Relaxed structures: VPO5

One point defect at a time was put into a sheet of VPO5: V vacancy; V-on-P antisite. The perfect cell has 28 atoms. Its lattice was held, and the atoms relaxed.

A sheet of VPO5, relaxed in HSE06:
28
Lattice="-6.1498 6.1498 0 -6.1498 -6.1498 0 0 0 15.1301" pbc="T T F"
O -9.225 0 6.508
O -3.075 0 6.508
O -6.15 -4.909 6.661
O -7.984 -3.075 6.661
O -4.315 -3.075 6.661
O -6.15 -1.24 6.661
O -6.15 1.24 6.661
O -7.984 3.075 6.661
O -4.315 3.075 6.661
O -6.15 4.909 6.661
V -6.15 -3.075 7.091
V -6.15 3.075 7.091
P -3.075 -3.075 7.565
P -6.15 0 7.565
P 0 0 7.565
P -3.075 3.075 7.565
V -9.225 0 8.039
V -3.075 0 8.039
O -9.225 -1.834 8.469
O -3.075 -1.834 8.469
O -11.059 0 8.469
O -7.39 0 8.469
O -4.909 0 8.469
O -1.24 0 8.469
O -9.225 1.834 8.469
O -3.075 1.834 8.469
O -6.15 -3.075 8.622
O -6.15 3.075 8.622

A sheet of VPO5, relaxed in PBEsol:
28
Lattice="-6.161 6.161 0 -6.161 -6.161 0 0 0 15.1301" pbc="T T F"
O -9.241 0 6.49
O -3.08 0 6.49
O -6.161 -4.917 6.647
O -7.998 -3.08 6.647
O -4.324 -3.08 6.647
O -6.161 -1.243 6.647
O -6.161 1.243 6.647
O -7.998 3.08 6.647
O -4.324 3.08 6.647
O -6.161 4.917 6.647
V -6.161 -3.08 7.085
V -6.161 3.08 7.085
P -3.08 -3.08 7.565
P -6.161 0 7.565
P 0 0 7.565
P -3.08 3.08 7.565
V -9.241 0 8.045
V -3.08 0 8.045
O -9.241 -1.837 8.483
O -3.08 -1.837 8.483
O -11.078 0 8.483
O -7.404 0 8.483
O -4.917 0 8.483
O -1.243 0 8.483
O -9.241 1.837 8.483
O -3.08 1.837 8.483
O -6.161 -3.08 8.64
O -6.161 3.08 8.64

A sheet of VPO5, relaxed in r2SCAN:
28
Lattice="-6.1593 6.1593 0 -6.1593 -6.1593 0 0 0 15.1301" pbc="T T F"
O -9.239 0 6.49
O -3.08 0 6.49
O -6.159 -4.92 6.655
O -8 -3.08 6.655
O -4.319 -3.08 6.655
O -6.159 -1.239 6.655
O -6.159 1.239 6.655
O -8 3.08 6.655
O -4.319 3.08 6.655
O -6.159 4.92 6.655
V -6.159 -3.08 7.09
V -6.159 3.08 7.09
P -3.08 -3.08 7.565
P -6.159 0 7.565
P 0 0 7.565
P -3.08 3.08 7.565
V -9.239 0 8.04
V -3.08 0 8.04
O -9.239 -1.84 8.475
O -3.08 -1.84 8.475
O -11.079 0 8.475
O -7.399 0 8.475
O -4.92 0 8.475
O -1.239 0 8.475
O -9.239 1.84 8.475
O -3.08 1.84 8.475
O -6.159 -3.08 8.64
O -6.159 3.08 8.64

A sheet of VPO5, relaxed in r2SCAN+D3(BJ):
28
Lattice="-6.1506 6.1506 0 -6.1506 -6.1506 0 0 0 15.1301" pbc="T T F"
O -9.226 0 6.49
O -3.075 0 6.49
O -6.151 -4.913 6.653
O -7.989 -3.075 6.653
O -4.313 -3.075 6.653
O -6.151 -1.237 6.653
O -6.151 1.237 6.653
O -7.989 3.075 6.653
O -4.313 3.075 6.653
O -6.151 4.913 6.653
V -6.151 -3.075 7.09
V -6.151 3.075 7.09
P -3.075 -3.075 7.565
P -6.151 0 7.565
P 0 0 7.565
P -3.075 3.075 7.565
V -9.226 0 8.04
V -3.075 0 8.04
O -9.226 -1.838 8.477
O -3.075 -1.838 8.477
O -11.064 0 8.477
O -7.388 0 8.477
O -4.913 0 8.477
O -1.237 0 8.477
O -9.226 1.838 8.477
O -3.075 1.838 8.477
O -6.151 -3.075 8.64
O -6.151 3.075 8.64

A neutral V vacancy in a sheet of VPO5, 28-atom cell, spin-polarized, relaxed in HSE06:
27
Lattice="-6.1498 6.1498 0 -6.1498 -6.1498 0 0 0 15.1301" pbc="T T F"
O -3.074 -0.005 6.443
O -8.014 3.066 6.447
O -6.149 1.217 6.452
O -4.347 -3.185 6.628
O -6.245 -1.269 6.626
O -4.334 3.058 6.588
O -6.187 4.894 6.58
O -6.18 -4.941 6.748
O -8.022 -3.076 6.754
V -6.159 3.076 6.934
V -6.208 -3.132 7.132
P -6.143 0.032 7.406
P -9.195 3.071 7.405
P -3.167 3.078 7.598
P -6.148 6.062 7.595
O -8.562 0.654 7.756
V -3.091 -0.022 7.976
O -3.104 -1.903 8.367
O -1.306 -0.084 8.432
O -4.971 -0.027 8.372
O -7.387 0.237 8.432
O -8.982 1.832 8.433
O -3.155 1.77 8.428
O -9.437 -1.882 8.532
O -11.097 -0.2 8.504
O -6.219 3.02 8.459
O -6.151 -3.078 8.658

A neutral V vacancy in a sheet of VPO5, 28-atom cell, spin-polarized, relaxed in PBEsol:
27
Lattice="-6.161 6.161 0 -6.161 -6.161 0 0 0 15.1301" pbc="T T F"
O -3.095 -0.015 6.417
O -6.17 1.219 6.448
O -8.025 3.07 6.446
O -4.355 -3.193 6.618
O -6.264 -1.272 6.617
O -4.346 3.058 6.591
O -6.186 4.897 6.584
O -6.21 -4.952 6.692
O -8.036 -3.112 6.699
V -6.169 3.075 6.947
V -6.226 -3.142 7.104
P -6.158 0.03 7.415
P -9.214 3.08 7.414
P -3.151 3.088 7.597
P -6.157 6.093 7.588
O -8.599 0.64 7.802
V -3.104 -0.025 7.974
O -3.115 -1.902 8.39
O -1.311 -0.081 8.432
O -4.98 -0.031 8.393
O -3.154 1.768 8.432
O -9.381 -1.869 8.503
O -11.105 -0.126 8.483
O -7.39 0.228 8.475
O -9.01 1.849 8.475
O -6.233 3.016 8.497
O -6.188 -3.108 8.655

A neutral V vacancy in a sheet of VPO5, 28-atom cell, spin-polarized, relaxed in r2SCAN:
27
Lattice="-6.1593 6.1593 0 -6.1593 -6.1593 0 0 0 15.1301" pbc="T T F"
O -3.091 -0.012 6.424
O -6.164 1.214 6.461
O -8.027 3.073 6.458
O -4.35 -3.19 6.626
O -6.261 -1.268 6.626
O -4.34 3.059 6.592
O -6.185 4.9 6.586
O -6.203 -4.954 6.704
O -8.037 -3.107 6.709
V -6.168 3.074 6.95
V -6.222 -3.139 7.113
P -6.157 0.028 7.418
P -9.213 3.078 7.417
P -3.154 3.084 7.589
P -6.158 6.087 7.583
O -8.594 0.643 7.773
V -3.1 -0.022 7.976
O -3.114 -1.905 8.384
O -1.302 -0.08 8.428
O -4.983 -0.03 8.386
O -3.154 1.777 8.428
O -9.391 -1.873 8.498
O -11.108 -0.142 8.481
O -7.392 0.226 8.46
O -9.011 1.845 8.46
O -6.227 3.019 8.495
O -6.183 -3.103 8.659

A neutral V vacancy in a sheet of VPO5, 28-atom cell, spin-polarized, relaxed in r2SCAN+D3(BJ):
27
Lattice="-6.1506 6.1506 0 -6.1506 -6.1506 0 0 0 15.1301" pbc="T T F"
O -3.078 -0.006 6.428
O -8.015 3.07 6.448
O -6.151 1.216 6.452
O -4.344 -3.185 6.609
O -6.245 -1.266 6.607
O -4.332 3.061 6.604
O -6.177 4.896 6.595
O -6.196 -4.946 6.72
O -8.026 -3.094 6.727
V -6.161 3.072 6.953
V -6.209 -3.131 7.114
P -6.147 0.027 7.404
P -9.201 3.07 7.404
P -3.151 3.081 7.606
P -6.148 6.079 7.598
O -8.584 0.635 7.745
V -3.095 -0.025 7.98
O -3.113 -1.909 8.376
O -1.302 -0.084 8.442
O -4.98 -0.033 8.381
O -7.39 0.214 8.438
O -9.004 1.834 8.44
O -3.151 1.772 8.44
O -9.385 -1.873 8.524
O -11.09 -0.142 8.495
O -6.229 3.009 8.497
O -6.155 -3.081 8.66

A neutral V-on-P antisite in a sheet of VPO5, 28-atom cell, relaxed in HSE06:
28
Lattice="-6.1498 6.1498 0 -6.1498 -6.1498 0 0 0 15.1301" pbc="T T F"
O -4.423 -3.075 6.545
O -9.225 -0.004 6.517
O -3.075 0.004 6.517
O -7.877 3.075 6.545
O -8.003 -3.075 6.642
O -4.296 3.075 6.642
O -6.163 -4.913 6.658
O -6.163 -1.236 6.658
O -6.136 1.236 6.658
O -6.136 4.913 6.658
V -6.191 -3.075 7.077
V -6.108 3.075 7.077
V -3.075 -3.075 7.565
P -6.15 0 7.565
P 0 0 7.565
P -3.075 3.075 7.565
V -9.225 -0.042 8.053
V -3.075 0.042 8.053
O -9.225 -1.853 8.488
O -11.063 -0.014 8.472
O -7.386 -0.014 8.472
O -4.913 0.014 8.472
O -1.236 0.014 8.472
O -3.075 1.853 8.488
O -6.153 -3.075 8.613
O -3.075 -1.727 8.585
O -9.225 1.727 8.585
O -6.146 3.075 8.613

A neutral V-on-P antisite in a sheet of VPO5, 28-atom cell, relaxed in PBEsol:
28
Lattice="-6.161 6.161 0 -6.161 -6.161 0 0 0 15.1301" pbc="T T F"
O -4.433 -3.08 6.529
O -9.241 -0.001 6.496
O -3.08 0.001 6.496
O -7.889 3.08 6.529
O -6.175 -4.921 6.645
O -8.016 -3.08 6.628
O -6.175 -1.24 6.645
O -6.147 1.24 6.645
O -4.306 3.08 6.628
O -6.147 4.921 6.645
V -6.2 -3.08 7.074
V -6.122 3.08 7.074
V -3.08 -3.08 7.565
P -6.161 0 7.565
P 0 0 7.565
P -3.08 3.08 7.565
V -9.241 -0.039 8.056
V -3.08 0.039 8.056
O -9.241 -1.855 8.502
O -11.082 -0.014 8.485
O -7.401 -0.014 8.485
O -4.921 0.014 8.485
O -1.24 0.014 8.485
O -3.08 1.855 8.502
O -6.162 -3.08 8.634
O -3.08 -1.728 8.601
O -9.241 1.728 8.601
O -6.16 3.08 8.634

A neutral V-on-P antisite in a sheet of VPO5, 28-atom cell, relaxed in r2SCAN:
28
Lattice="-6.1593 6.1593 0 -6.1593 -6.1593 0 0 0 15.1301" pbc="T T F"
O -4.43 -3.08 6.529
O -9.239 0.003 6.499
O -3.08 -0.003 6.499
O -7.888 3.08 6.529
O -8.018 -3.08 6.637
O -4.301 3.08 6.637
O -6.174 -4.924 6.652
O -6.174 -1.235 6.652
O -6.145 1.235 6.652
O -6.145 4.924 6.652
V -6.199 -3.08 7.076
V -6.119 3.08 7.076
V -3.08 -3.08 7.565
P -6.159 0 7.565
P 0 0 7.565
P -3.08 3.08 7.565
V -9.239 -0.04 8.054
V -3.08 0.04 8.054
O -9.239 -1.859 8.493
O -11.083 -0.014 8.478
O -7.395 -0.014 8.478
O -4.924 0.014 8.478
O -1.235 0.014 8.478
O -3.08 1.859 8.493
O -6.157 -3.08 8.631
O -3.08 -1.729 8.601
O -9.239 1.729 8.601
O -6.162 3.08 8.631

A neutral V-on-P antisite in a sheet of VPO5, 28-atom cell, relaxed in r2SCAN+D3(BJ):
28
Lattice="-6.1506 6.1506 0 -6.1506 -6.1506 0 0 0 15.1301" pbc="T T F"
O -4.423 -3.075 6.526
O -9.226 0.005 6.498
O -3.075 -0.005 6.498
O -7.878 3.075 6.526
O -8.007 -3.075 6.636
O -4.295 3.075 6.636
O -6.165 -4.917 6.651
O -6.165 -1.233 6.651
O -6.136 1.233 6.651
O -6.136 4.917 6.651
V -6.19 -3.075 7.076
V -6.111 3.075 7.076
V -3.075 -3.075 7.565
P -6.151 0 7.565
P 0 0 7.565
P -3.075 3.075 7.565
V -9.226 -0.039 8.054
V -3.075 0.039 8.054
O -9.226 -1.856 8.495
O -11.068 -0.014 8.479
O -7.384 -0.014 8.479
O -4.917 0.014 8.479
O -1.233 0.014 8.479
O -3.075 1.856 8.495
O -6.146 -3.075 8.632
O -3.075 -1.727 8.604
O -9.226 1.727 8.604
O -6.155 3.075 8.632
